Relaxed structures: SnBiSbTe4

In a sheet of SnBiSbTe4, one Bi atom in 4 was replaced by Ge or Pb. All runs used one cell of 28 atoms, in which the atoms and the in-plane lattice relaxed.

A sheet of SnBiSbTe4, relaxed in SG4 (VASP):
28
Lattice="-8.6065 0 0 4.3033 -7.4648 0 0 0 24.3549" pbc="T T F"
Te -6.455 -3.638 6.616
Te -2.152 -3.638 6.616
Te -4.303 -0.084 6.671
Te 0 -0.084 6.671
Bi -4.303 -4.964 8.304
Bi 0 -4.964 8.304
Sb -6.455 -1.253 8.345
Sb -2.152 -1.253 8.345
Te -2.152 -6.232 10.321
Te 2.152 -6.232 10.321
Te -4.303 -2.475 10.314
Te 0 -2.475 10.314
Sn -2.152 -3.732 12.177
Sn 2.152 -3.732 12.177
Sn -4.303 0 12.177
Sn 0 0 12.177
Te -4.303 -4.99 14.041
Te 0 -4.99 14.041
Te -6.455 -1.233 14.034
Te -2.152 -1.233 14.034
Sb -2.152 -6.212 16.01
Sb 2.152 -6.212 16.01
Bi -4.303 -2.501 16.051
Bi 0 -2.501 16.051
Te -4.303 -7.381 17.684
Te 0 -7.381 17.684
Te -2.152 -3.827 17.738
Te 2.152 -3.827 17.738

A sheet of SnBiSbTe4, relaxed in r2SCAN+rVV10+SOC (our DFT code):
28
Lattice="-8.7105 0 0 4.3552 -7.5533 0 0 0 24.3549" pbc="T T F"
Te -6.533 -3.682 6.569
Te -2.178 -3.682 6.569
Te -4.355 -0.088 6.617
Te 0 -0.088 6.617
Bi -4.355 -5.023 8.265
Bi 0 -5.023 8.265
Sb -6.533 -1.274 8.277
Sb -2.178 -1.274 8.277
Te -2.178 -6.307 10.323
Te 2.178 -6.307 10.323
Te -4.355 -2.504 10.311
Te 0 -2.504 10.311
Sn -2.178 -3.777 12.177
Sn 2.178 -3.777 12.177
Sn -4.355 0 12.177
Sn 0 0 12.177
Te -4.355 -5.049 14.044
Te 0 -5.049 14.044
Te -6.533 -1.246 14.032
Te -2.178 -1.246 14.032
Sb -2.178 -6.279 16.078
Sb 2.178 -6.279 16.078
Bi -4.355 -2.531 16.09
Bi 0 -2.531 16.09
Te -4.355 -7.465 17.738
Te 0 -7.465 17.738
Te -2.178 -3.871 17.786
Te 2.178 -3.871 17.786

A sheet of SnBiSbTe4, relaxed in HSE06 (our DFT code):
28
Lattice="-8.7337 0 0 4.3669 -7.5724 0 0 0 24.3549" pbc="T T F"
Te -6.55 -3.705 6.603
Te -2.183 -3.705 6.603
Te -4.367 -0.077 6.639
Te 0 -0.077 6.639
Bi -4.367 -5.033 8.285
Bi 0 -5.033 8.285
Sb -6.55 -1.281 8.263
Sb -2.183 -1.281 8.263
Te -2.183 -6.318 10.296
Te 2.183 -6.318 10.296
Te -4.367 -2.515 10.282
Te 0 -2.515 10.282
Sn -2.183 -3.786 12.177
Sn 2.183 -3.786 12.177
Sn -4.367 0 12.177
Sn 0 0 12.177
Te -4.367 -5.057 14.073
Te 0 -5.057 14.073
Te -6.55 -1.255 14.059
Te -2.183 -1.255 14.059
Sb -2.183 -6.292 16.092
Sb 2.183 -6.292 16.092
Bi -4.367 -2.54 16.07
Bi 0 -2.54 16.07
Te -4.367 -7.495 17.716
Te 0 -7.495 17.716
Te -2.183 -3.867 17.752
Te 2.183 -3.867 17.752

Ge substituting for Bi in a sheet of SnBiSbTe4, 1 in 4, relaxed in r2SCAN (our DFT code):
28
Lattice="-8.6544 0 0 4.3272 -7.5414 0 0 0 24.3549" pbc="T T F"
Te -6.475 -3.676 6.549
Te -2.18 -3.676 6.549
Te -4.327 -0.06 6.558
Te 0 -0.055 6.592
Bi 0 -5.003 8.24
Sb -6.487 -1.268 8.247
Sb -2.168 -1.268 8.247
Bi -4.327 -5.006 8.326
Te -2.139 -6.29 10.304
Te 2.139 -6.29 10.304
Te -4.327 -2.489 10.302
Te 0 -2.5 10.276
Sn -4.327 -7.529 12.164
Sn -2.16 -3.776 12.179
Sn 2.16 -3.776 12.179
Sn -4.327 -0.008 12.384
Te -6.528 -1.277 14.047
Te -2.127 -1.277 14.047
Te -4.327 -5.036 14.056
Te 0 -5.013 14.053
Sb -2.156 -6.278 16.109
Sb 2.156 -6.278 16.109
Bi -4.327 -2.528 16.094
Ge 0 -2.533 16.171
Te -2.043 -3.79 17.715
Te 2.043 -3.79 17.715
Te 0 -0.079 17.684
Te 0 -7.483 17.771

Ge substituting for Bi in a sheet of SnBiSbTe4, 1 in 4, relaxed in PBEsol (our DFT code):
28
Lattice="-8.565 0 0 4.2825 -7.4527 0 0 0 24.3549" pbc="T T F"
Te -6.406 -3.627 6.601
Te -2.159 -3.627 6.601
Te -4.283 -0.074 6.625
Te 0 -0.069 6.659
Bi -4.283 -4.957 8.339
Bi 0 -4.946 8.273
Sb -6.418 -1.246 8.336
Sb -2.147 -1.246 8.336
Te -2.11 -6.226 10.338
Te 2.11 -6.226 10.338
Te -4.283 -2.457 10.338
Te 0 -2.469 10.307
Sn -4.283 -7.436 12.176
Sn -2.134 -3.729 12.199
Sn 2.134 -3.729 12.199
Sn -4.283 -0.017 12.342
Te -4.283 -4.977 14.043
Te -6.475 -1.265 14.046
Te -2.09 -1.265 14.046
Te 0 -4.946 14.05
Sb -2.135 -6.207 16.047
Sb 2.135 -6.207 16.047
Ge 0 -2.498 16.03
Bi -4.282 -2.49 16.072
Te -1.983 -3.724 17.635
Te 1.983 -3.724 17.635
Te 0 -0.117 17.592
Te 0 -7.384 17.718

Ge substituting for Bi in a sheet of SnBiSbTe4, 1 in 4, relaxed in SG4 (VASP):
28
Lattice="-8.4863 0 0 4.2431 -7.3824 0 0 0 24.3549" pbc="T T F"
Te -6.337 -3.602 6.576
Te -2.149 -3.602 6.576
Te -4.243 -0.08 6.592
Te 0 -0.058 6.637
Bi 0 -4.909 8.258
Sb -6.357 -1.239 8.325
Sb -2.129 -1.239 8.325
Bi -4.243 -4.907 8.365
Te -2.078 -6.18 10.336
Te 2.078 -6.18 10.336
Te -4.243 -2.412 10.335
Te 0 -2.444 10.294
Sn -4.243 -7.373 12.167
Sn -2.115 -3.694 12.187
Sn 2.115 -3.694 12.187
Sn -4.243 -0.009 12.379
Te -4.243 -4.933 14.044
Te 0 -4.875 14.074
Te -6.436 -1.26 14.066
Te -2.05 -1.26 14.066
Sb -2.118 -6.144 16.036
Sb 2.118 -6.144 16.036
Ge 0 -2.467 16.032
Bi -4.243 -2.468 16.073
Te 0 -0.109 17.616
Te 0 -7.306 17.733
Te -1.964 -3.691 17.659
Te 1.964 -3.691 17.659

Ge substituting for Bi in a sheet of SnBiSbTe4, 1 in 4, relaxed in r2SCAN+rVV10+SOC (our DFT code):
28
Lattice="-8.5856 0 0 4.2928 -7.4809 0 0 0 24.3549" pbc="T T F"
Te -6.418 -3.64 6.527
Te -2.167 -3.64 6.527
Te -4.293 -0.076 6.536
Te 0 -0.062 6.577
Bi 0 -4.972 8.218
Sb -6.433 -1.256 8.249
Sb -2.153 -1.256 8.249
Bi -4.293 -4.973 8.329
Te -2.117 -6.252 10.327
Te 2.117 -6.252 10.327
Te -4.293 -2.451 10.317
Te 0 -2.472 10.284
Sn -2.141 -3.74 12.176
Sn 2.141 -3.74 12.176
Sn 0 0 12.171
Sn -4.293 -0.005 12.379
Te -4.293 -5.001 14.042
Te 0 -4.955 14.063
Te -6.49 -1.269 14.053
Te -2.096 -1.269 14.053
Sb -2.143 -6.225 16.093
Sb 2.143 -6.225 16.093
Bi -4.293 -2.513 16.121
Ge 0 -2.513 16.157
Te -2.01 -3.765 17.729
Te 2.01 -3.765 17.729
Te 0 -0.082 17.683
Te 0 -7.402 17.78

Pb substituting for Bi in a sheet of SnBiSbTe4, 1 in 4, relaxed in r2SCAN (our DFT code) (doubtful):
28
Lattice="-8.7206 0 0 4.3603 -7.6091 0 0 0 24.3549" pbc="T T F"
Te -6.538 -3.697 6.56
Te -2.182 -3.697 6.56
Te -4.36 -0.066 6.593
Te 0 -0.064 6.606
Bi -4.36 -5.045 8.274
Bi 0 -5.047 8.253
Sb -6.538 -1.28 8.267
Sb -2.183 -1.28 8.267
Te -2.177 -6.338 10.273
Te 2.177 -6.338 10.273
Te -4.36 -2.531 10.273
Te 0 -2.528 10.286
Sn -4.36 -7.605 12.168
Sn -2.175 -3.813 12.192
Sn 2.175 -3.813 12.192
Sn -4.36 -0.004 12.214
Te 0 -5.114 13.984
Te -6.514 -1.266 13.977
Te -2.206 -1.266 13.977
Te -4.36 -5.082 14.064
Bi -4.36 -2.581 16.119
Pb 0 -2.546 16.079
Sb -2.202 -6.315 16.167
Sb 2.202 -6.315 16.167
Te 0 -7.552 17.777
Te -4.36 -7.501 17.784
Te -2.214 -3.922 17.811
Te 2.214 -3.922 17.811

Pb substituting for Bi in a sheet of SnBiSbTe4, 1 in 4, relaxed in PBEsol (our DFT code):
28
Lattice="-8.6305 0 0 4.3153 -7.5141 0 0 0 24.3549" pbc="T T F"
Te -6.474 -3.638 6.613
Te -2.157 -3.638 6.613
Te -4.315 -0.072 6.656
Te 0 -0.079 6.666
Bi -4.315 -4.99 8.287
Bi 0 -4.981 8.301
Sb -6.471 -1.251 8.347
Sb -2.16 -1.251 8.347
Te -2.158 -6.258 10.304
Te 2.158 -6.258 10.304
Te -4.315 -2.504 10.3
Te 0 -2.489 10.31
Sn -4.315 -7.502 12.194
Sn -2.153 -3.759 12.195
Sn 2.153 -3.759 12.195
Sn -4.315 -0.014 12.182
Te 0 -5.064 13.974
Te -4.315 -5.017 14.045
Te -6.445 -1.239 13.979
Te -2.186 -1.239 13.979
Pb 0 -2.53 16.036
Sb -2.17 -6.251 16.069
Sb 2.17 -6.251 16.069
Bi -4.315 -2.537 16.093
Te -4.315 -7.416 17.698
Te 0 -7.447 17.707
Te -2.183 -3.881 17.754
Te 2.183 -3.881 17.754

Pb substituting for Bi in a sheet of SnBiSbTe4, 1 in 4, relaxed in SG4 (VASP):
28
Lattice="-8.5641 0 0 4.2821 -7.4683 0 0 0 24.3549" pbc="T T F"
Te -6.424 -3.606 6.601
Te -2.14 -3.606 6.601
Te -4.282 -0.073 6.65
Te 0 -0.081 6.664
Bi -4.282 -4.953 8.284
Bi 0 -4.949 8.295
Sb -6.419 -1.242 8.362
Sb -2.145 -1.242 8.362
Te -2.14 -6.221 10.303
Te 2.14 -6.221 10.303
Te -4.282 -2.487 10.304
Te 0 -2.47 10.311
Sn -4.282 -7.456 12.187
Sn -2.134 -3.738 12.201
Sn 2.134 -3.738 12.201
Sn -4.282 -0.011 12.173
Te -4.282 -4.992 14.045
Te 0 -5.037 13.984
Te -6.398 -1.229 13.979
Te -2.166 -1.229 13.979
Pb 0 -2.512 16.034
Sb -2.155 -6.218 16.057
Sb 2.155 -6.218 16.057
Bi -4.282 -2.526 16.09
Te -4.282 -7.372 17.709
Te 0 -7.401 17.71
Te -2.164 -3.864 17.762
Te 2.164 -3.864 17.762

Pb substituting for Bi in a sheet of SnBiSbTe4, 1 in 4, relaxed in r2SCAN+rVV10+SOC (our DFT code):
28
Lattice="-8.6542 0 0 4.3271 -7.5538 0 0 0 24.3549" pbc="T T F"
Te -6.489 -3.652 6.541
Te -2.165 -3.652 6.541
Te -4.327 -0.077 6.586
Te 0 -0.079 6.597
Bi -4.327 -5.011 8.243
Bi 0 -5.002 8.242
Sb -6.486 -1.262 8.286
Sb -2.168 -1.262 8.286
Te -2.16 -6.298 10.295
Te 2.16 -6.298 10.295
Te -4.327 -2.507 10.287
Te 0 -2.498 10.302
Sn -4.327 -7.545 12.18
Sn -2.157 -3.783 12.199
Sn 2.157 -3.783 12.199
Sn -4.327 -0.009 12.185
Te 0 -5.086 13.98
Te -6.47 -1.249 13.971
Te -2.185 -1.249 13.971
Te -4.327 -5.051 14.053
Sb -2.181 -6.279 16.148
Sb 2.181 -6.279 16.148
Bi -4.327 -2.56 16.145
Pb 0 -2.536 16.081
Te -4.327 -7.464 17.776
Te 0 -7.484 17.785
Te -2.178 -3.9 17.822
Te 2.178 -3.9 17.822
